Relaxed structures: V2MoO8

In V2MoO8, every V atom was replaced by Nb or Ta. Each began in the structure of V2MoO8, and the atoms and the lattice relaxed within its symmetry.

V2MoO8 (C2/m), unstable to distortion according to a learned potential, relaxed in r2SCAN (VASP):
{"group": "C2/m", "cell": {"a": 19.232, "b": 3.714, "c": 3.85, "beta": 90.23}, "sites": [["Mo", "2a", 0, 0, 0], ["O", "2b", 0, 0.5, 0], ["O", "2c", 0, 0, 0.5], ["O", "4i", 0.0987, 0, 0.0048], ["O", "4i", 0.189, 0, 0.5053], ["O", "4i", 0.2088, 0.5, 0.0062], ["V", "4i", 0.1896, 0, 0.0883]]}

V2MoO8 (C2/m), unstable to distortion according to a learned potential, relaxed in PBEsol (VASP):
{"group": "C2/m", "cell": {"a": 19.214, "b": 3.71, "c": 3.837, "beta": 90.29}, "sites": [["Mo", "2a", 0, 0, 0], ["O", "2b", 0, 0.5, 0], ["O", "2c", 0, 0, 0.5], ["O", "4i", 0.0988, 0, 0.0059], ["O", "4i", 0.189, 0, 0.5071], ["O", "4i", 0.2088, 0.5, 0.0073], ["V", "4i", 0.1896, 0, 0.088]]}

V2MoO8 (C2/m), unstable to distortion according to a learned potential, relaxed in LDA (SIESTA):
{"group": "C2/m", "cell": {"a": 19.086, "b": 3.694, "c": 3.804, "beta": 90.36}, "sites": [["Mo", "2a", 0, 0, 0], ["O", "2b", 0, 0.5, 0], ["O", "2c", 0, 0, 0.5], ["O", "4i", 0.0992, 0, 0.0062], ["O", "4i", 0.1897, 0, 0.512], ["O", "4i", 0.2086, 0.5, 0.0076], ["V", "4i", 0.1901, 0, 0.0887]]}

Nb2MoO8 (C2/m), unstable to distortion according to a learned potential, relaxed in PBEsol (VASP):
{"group": "C2/m", "cell": {"a": 20.633, "b": 3.789, "c": 3.863, "beta": 90.26}, "sites": [["Mo", "2a", 0, 0, 0], ["Nb", "4i", 0.1836, 0, 0.0417], ["O", "2b", 0, 0.5, 0], ["O", "2c", 0, 0, 0.5], ["O", "4i", 0.092, 0, 0.0042], ["O", "4i", 0.1839, 0, 0.5121], ["O", "4i", 0.2101, 0.5, 0.0029]]}

Nb2MoO8 (C2/m), unstable to distortion according to a learned potential, relaxed in LDA (SIESTA):
{"group": "C2/m", "cell": {"a": 20.597, "b": 3.777, "c": 3.836, "beta": 90.18}, "sites": [["Mo", "2a", 0, 0, 0], ["Nb", "4i", 0.1837, 0, 0.0276], ["O", "2b", 0, 0.5, 0], ["O", "2c", 0, 0, 0.5], ["O", "4i", 0.0919, 0, 0.0028], ["O", "4i", 0.1846, 0, 0.5099], ["O", "4i", 0.2106, 0.5, 0.002]]}

Ta2MoO8 (Cmmm), unstable to distortion according to a learned potential, relaxed in r2SCAN (VASP):
{"group": "Cmmm", "cell": {"a": 3.804, "b": 20.736, "c": 3.847}, "sites": [["Mo", "2a", 0, 0, 0], ["O", "2b", 0, 0.5, 0], ["O", "2d", 0, 0, 0.5], ["O", "4i", 0, 0.0916, 0], ["O", "4i", 0, 0.2898, 0], ["O", "4j", 0, 0.1839, 0.5], ["Ta", "4i", 0, 0.1832, 0]]}

Ta2MoO8 (Cmmm), unstable to distortion according to a learned potential, relaxed in PBEsol (VASP):
{"group": "Cmmm", "cell": {"a": 3.8, "b": 20.71, "c": 3.847}, "sites": [["Mo", "2a", 0, 0, 0], ["O", "2b", 0, 0.5, 0], ["O", "2d", 0, 0, 0.5], ["O", "4i", 0, 0.0916, 0], ["O", "4i", 0, 0.2895, 0], ["O", "4j", 0, 0.1835, 0.5], ["Ta", "4i", 0, 0.1834, 0]]}

Ta2MoO8 (started in Cmmm), unstable to distortion according to a learned potential, relaxed in LDA (SIESTA):
{"group": "C2/m", "cell": {"a": 20.564, "b": 3.776, "c": 3.82, "beta": 90.0}, "sites": [["Mo", "2a", 0, 0, 0], ["O", "2b", 0, 0.5, 0], ["O", "2c", 0, 0, 0.5], ["O", "4i", 0.0921, 0, 0], ["O", "4i", 0.1846, 0, 0.5001], ["O", "4i", 0.2106, 0.5, 0], ["Ta", "4i", 0.1838, 0, 0.0002]]}

Nb2MoO8 (C2/m), held on the lattice of V2MoO8, relaxed in r2SCAN (VASP):
{"group": "C2/m", "cell": {"a": 19.232, "b": 3.714, "c": 3.849, "beta": 90.23}, "sites": [["Mo", "2a", 0, 0, 0], ["Nb", "4i", 0.1875, 0, 0.1059], ["O", "2b", 0, 0.5, 0], ["O", "2c", 0, 0, 0.5], ["O", "4i", 0.0944, 0, 0.0118], ["O", "4i", 0.187, 0, 0.5616], ["O", "4i", 0.2069, 0.5, 0.0142]]}

Nb2MoO8 (C2/m), held on the lattice of V2MoO8, relaxed in PBEsol (VASP):
{"group": "C2/m", "cell": {"a": 19.214, "b": 3.71, "c": 3.837, "beta": 90.29}, "sites": [["Mo", "2a", 0, 0, 0], ["Nb", "4i", 0.1878, 0, 0.1047], ["O", "2b", 0, 0.5, 0], ["O", "2c", 0, 0, 0.5], ["O", "4i", 0.0946, 0, 0.0127], ["O", "4i", 0.1868, 0, 0.5634], ["O", "4i", 0.2069, 0.5, 0.014]]}

Nb2MoO8 (C2/m), held on the lattice of V2MoO8, relaxed in LDA (SIESTA):
{"group": "C2/m", "cell": {"a": 19.086, "b": 3.694, "c": 3.804, "beta": 90.35}, "sites": [["Mo", "2a", 0, 0, 0], ["Nb", "4i", 0.1883, 0, 0.1092], ["O", "2b", 0, 0.5, 0], ["O", "2c", 0, 0, 0.5], ["O", "4i", 0.0949, 0, 0.0126], ["O", "4i", 0.1873, 0, 0.5717], ["O", "4i", 0.2066, 0.5, 0.0128]]}
